Relaxed structures: CuPtCo2O4

Hydrostatic pressure was applied to CuPtCo2O4. The atoms and the lattice relaxed at each pressure.

CuPtCo2O4 (P2/c), relaxed in r2SCAN (VASP):
{"group": "P2/c", "cell": {"a": 6.073, "b": 5.634, "c": 4.88, "beta": 105.48}, "sites": [["Co", "2e", 0, 0.1269, 0.75], ["Co", "2e", 0, 0.3767, 0.25], ["Cu", "2f", 0.5, 0.3772, 0.75], ["O", "4g", 0.1625, 0.1241, 0.1379], ["O", "4g", 0.1715, 0.3774, 0.6397], ["Pt", "2f", 0.5, 0.1173, 0.25]]}

CuPtCo2O4 (P2/c), relaxed in PBEsol (VASP):
{"group": "P2/c", "cell": {"a": 6.049, "b": 5.591, "c": 4.854, "beta": 105.48}, "sites": [["Co", "2e", 0, 0.1261, 0.75], ["Co", "2e", 0, 0.3769, 0.25], ["Cu", "2f", 0.5, 0.3753, 0.75], ["O", "4g", 0.1633, 0.1251, 0.1378], ["O", "4g", 0.1698, 0.3768, 0.6392], ["Pt", "2f", 0.5, 0.1206, 0.25]]}

CuPtCo2O4 (P2/c), at 2 GPa, relaxed in r2SCAN (VASP):
{"group": "P2/c", "cell": {"a": 6.064, "b": 5.612, "c": 4.863, "beta": 105.45}, "sites": [["Co", "2e", 0, 0.1269, 0.75], ["Co", "2e", 0, 0.3768, 0.25], ["Cu", "2f", 0.5, 0.3775, 0.75], ["O", "4g", 0.1628, 0.1242, 0.138], ["O", "4g", 0.1719, 0.3773, 0.6397], ["Pt", "2f", 0.5, 0.118, 0.25]]}

CuPtCo2O4 (P2/c), at 2 GPa, relaxed in PBEsol (VASP):
{"group": "P2/c", "cell": {"a": 6.04, "b": 5.568, "c": 4.836, "beta": 105.45}, "sites": [["Co", "2e", 0, 0.1262, 0.75], ["Co", "2e", 0, 0.377, 0.25], ["Cu", "2f", 0.5, 0.3757, 0.75], ["O", "4g", 0.1636, 0.1253, 0.1379], ["O", "4g", 0.1704, 0.3768, 0.6393], ["Pt", "2f", 0.5, 0.1211, 0.25]]}

CuPtCo2O4 (P2/c), at 4 GPa, relaxed in r2SCAN (VASP):
{"group": "P2/c", "cell": {"a": 6.055, "b": 5.59, "c": 4.845, "beta": 105.41}, "sites": [["Co", "2e", 0, 0.1269, 0.75], ["Co", "2e", 0, 0.3768, 0.25], ["Cu", "2f", 0.5, 0.3778, 0.75], ["O", "4g", 0.163, 0.1244, 0.1381], ["O", "4g", 0.1724, 0.3773, 0.6398], ["Pt", "2f", 0.5, 0.1186, 0.25]]}

CuPtCo2O4 (P2/c), at 4 GPa, relaxed in PBEsol (VASP):
{"group": "P2/c", "cell": {"a": 6.033, "b": 5.546, "c": 4.819, "beta": 105.41}, "sites": [["Co", "2e", 0, 0.1262, 0.75], ["Co", "2e", 0, 0.377, 0.25], ["Cu", "2f", 0.5, 0.3761, 0.75], ["O", "4g", 0.1639, 0.1254, 0.138], ["O", "4g", 0.1709, 0.3767, 0.6394], ["Pt", "2f", 0.5, 0.1216, 0.25]]}

CuPtCo2O4 (P2/c), at 6 GPa, relaxed in r2SCAN (VASP):
{"group": "P2/c", "cell": {"a": 6.047, "b": 5.569, "c": 4.829, "beta": 105.38}, "sites": [["Co", "2e", 0, 0.1269, 0.75], ["Co", "2e", 0, 0.3769, 0.25], ["Cu", "2f", 0.5, 0.378, 0.75], ["O", "4g", 0.1633, 0.1245, 0.1382], ["O", "4g", 0.1728, 0.3773, 0.6399], ["Pt", "2f", 0.5, 0.1192, 0.25]]}

CuPtCo2O4 (P2/c), at 6 GPa, relaxed in PBEsol (VASP):
{"group": "P2/c", "cell": {"a": 6.025, "b": 5.525, "c": 4.802, "beta": 105.37}, "sites": [["Co", "2e", 0, 0.1262, 0.75], ["Co", "2e", 0, 0.3771, 0.25], ["Cu", "2f", 0.5, 0.3764, 0.75], ["O", "4g", 0.1641, 0.1255, 0.1381], ["O", "4g", 0.1714, 0.3767, 0.6394], ["Pt", "2f", 0.5, 0.122, 0.25]]}
